Li5V2F13 (C2/m)

The starting structure is that of Na5Zr2F13 (C2/m), with Zr replaced by V, and Na replaced by Li.

VASP relaxed the atoms and the lattice in PBE+U, with PBE PAW potentials (Li_sv, F, V_pv), a 520 eV cutoff, Gaussian smearing of 0.05 eV, U = 3.25 eV on V d and 5×5×3 k-points along the computed cell's own vectors. r2SCAN was run once at that geometry, with no U, from the same starting spins. The spins are collinear and spin–orbit coupling is left out, so no moment has an orbital part. An atom's moment is the part within a sphere round it, so the atoms' moments needn't add up to the cell's. In a test, such moments on V to Ni lay typically 0.2 to 0.4 μB from measured ordered moments. In a test, a search of spin orders like the one below ended with antiparallel spins for three in four known antiferromagnets, and with parallel ones for seven in eight ferromagnets.

Computing times, on virtual CPUs of a shared server
Method | k-points | Work | Runs | Total CPU time
PBE+U (VASP) | 5×5×3 | 1 cell of 20 atoms, relaxed | 4 | 95 min
r2SCAN (VASP) | 5×5×3 | 1 cell of 20 atoms, fixed geometry | 1 | 75 min
A total includes any relaxation, mostly from another method's geometry, and further runs for band edges, spin states, other properties or references, whose cells and meshes can differ.

A machine-learned potential finds that the relaxed structure, once disturbed, distorts and gains about 18 meV per atom or more. The PBE+U formation energy is against the pure elements, each relaxed by the same method but with no U on V. It includes the fitted corrections of Wang et al. (2021) that the Materials Project uses: −0.462 eV for each F and −1.700 eV for each V. In a test on known compounds, such values lay typically 0.05 eV per atom from measured enthalpies, and over 0.18 in one case of ten. It doesn't show whether the crystal is stable against other compounds.

The crystal is monoclinic, C2/m (No. 12), with a = 10.710 Å, b = 5.082 Å, c = 7.843 Å, β = 97.6°. These and the sites are of the conventional cell, and the computed one has 20 atoms.

Element | Site | Position | Spin moment in PBE+U (μB) | Spin moment in r2SCAN (μB)
Li | 4i | 0.3291, 0, 0.0769 | 0.00 | 0.00
Li | 4i | 0.2301, 0, 0.6558 | 0.00 | 0.00
Li | 2d | 0, 1/2, 1/2 | 0.00 | 0.00
F | 8j | 0.1854, 0.2412, 0.1440 | 0.00 | 0.00
F | 8j | 0.4356, 0.2538, 0.2458 | 0.00 | 0.00
F | 8j | 0.1308, 0.2295, 0.4368 | −0.01 | −0.01
F | 2a | 0, 0, 0 | −0.01 | −0.02
V | 4i | 0.0707, 0, 0.2445 | 1.01 | 0.99

Net spin moment of the 20-atom cell: PBE+U gives 2.00 μB, r2SCAN gives 2.00 μB
Formation energy: PBE+U gives −3.059 eV/atom
Volume: PBE+U gives 10.58 Å³ per atom

In PBE+U the state given has parallel spins, and a gap at the computed k-points. Its spins started with sizes of 3 μB on V. The crystal was first relaxed from a start with parallel spins, and one other pattern of signs was then tried at that geometry. The first state is the one given. The other had antiparallel spins that cancel, and lay within 1 meV per atom of V of it, above or below. So small a difference leaves the true order open. The relaxation kept the symmetry of the atoms and their starting spins. Any distortions of under 0.02 Å were then averaged out.